Relaxed structures: RhSbSe4

In RhSbSe4, every Rh atom was replaced by Al, Co, Ni or In. Each began in the structure of RhSbSe4, and the atoms and the lattice relaxed within its symmetry.

RhSbSe4 (C2/m), relaxed in rVV10:
{"group": "C2/m", "cell": {"a": 11.772, "b": 3.831, "c": 6.628, "beta": 100.87}, "sites": [["Rh", "2a", 0, 0, 0], ["Sb", "2d", 0, 0.5, 0.5], ["Se", "4i", 0.1197, 0.5, 0.8933], ["Se", "4i", 0.1325, 0, 0.3501]]}

InSbSe4 (C2/m), held on the lattice of RhSbSe4, relaxed in rVV10:
{"group": "C2/m", "cell": {"a": 11.77, "b": 3.831, "c": 6.628, "beta": 100.88}, "sites": [["In", "2a", 0, 0, 0], ["Sb", "2d", 0, 0.5, 0.5], ["Se", "4i", 0.1425, 0.5, 0.8794], ["Se", "4i", 0.1438, 0, 0.3816]]}
